Relaxed structures: Li5NCl2

In Li5NCl2, one N atom in 4 was replaced by C, O or Si. All runs used one cell of 32 atoms, in which the atoms and the lattice relaxed.

C substituting for N in Li5NCl2 (R-3m), 1 in 4, spin-polarized, relaxed in r2SCAN (doubtful):
{"group": "R-3m", "cell": {"a": 7.292, "c": 28.842}, "sites": [["C", "3a", 0, 0, 0], ["Cl", "6c", 0, 0, 0.2192], ["Cl", "18h", 0.002, 0.501, 0.2173], ["Li", "3b", 0, 0, 0.5], ["Li", "6c", 0, 0, 0.0712], ["Li", "6c", 0, 0, 0.3231], ["Li", "9d", 0, 0.5, 0.5], ["Li", "18h", 0.0002, 0.5001, 0.9333], ["Li", "18h", 0.0076, 0.5038, 0.3241], ["N", "9e", 0, 0.5, 0]]}

O substituting for N in Li5NCl2 (R-3m), 1 in 4, spin-polarized, relaxed in r2SCAN (doubtful):
{"group": "R-3m", "cell": {"a": 7.238, "c": 28.647}, "sites": [["Cl", "6c", 0, 0, 0.2157], ["Cl", "18h", 0.0003, 0.5001, 0.22], ["Li", "3b", 0, 0, 0.5], ["Li", "6c", 0, 0, 0.066], ["Li", "6c", 0, 0, 0.3221], ["Li", "9d", 0, 0.5, 0.5], ["Li", "18h", 0.0044, 0.5022, 0.9327], ["Li", "18h", 0.0101, 0.505, 0.323], ["N", "9e", 0, 0.5, 0], ["O", "3a", 0, 0, 0]]}

Si substituting for N in Li5NCl2 (R-3m), 1 in 4, spin-polarized, relaxed in r2SCAN:
{"group": "R-3m", "cell": {"a": 7.5, "c": 29.346}, "sites": [["Cl", "6c", 0, 0, 0.2221], ["Cl", "18h", 0.0041, 0.5021, 0.2146], ["Li", "3b", 0, 0, 0.5], ["Li", "6c", 0, 0, 0.0818], ["Li", "6c", 0, 0, 0.3152], ["Li", "9d", 0, 0.5, 0.5], ["Li", "18h", 0.0029, 0.5015, 0.0663], ["Li", "18h", 0.034, 0.517, 0.323], ["N", "9e", 0, 0.5, 0], ["Si", "3a", 0, 0, 0]]}

Si substituting for N in Li5NCl2 (R-3m), 1 in 4, spin-polarized, relaxed in PBEsol:
{"group": "R-3m", "cell": {"a": 7.454, "c": 29.088}, "sites": [["Cl", "6c", 0, 0, 0.2212], ["Cl", "18h", 0.0048, 0.5024, 0.2146], ["Li", "3b", 0, 0, 0.5], ["Li", "6c", 0, 0, 0.0821], ["Li", "6c", 0, 0, 0.3144], ["Li", "9d", 0, 0.5, 0.5], ["Li", "18h", 0.0027, 0.5014, 0.0669], ["Li", "18h", 0.0344, 0.5172, 0.3223], ["N", "9e", 0, 0.5, 0], ["Si", "3a", 0, 0, 0]]}
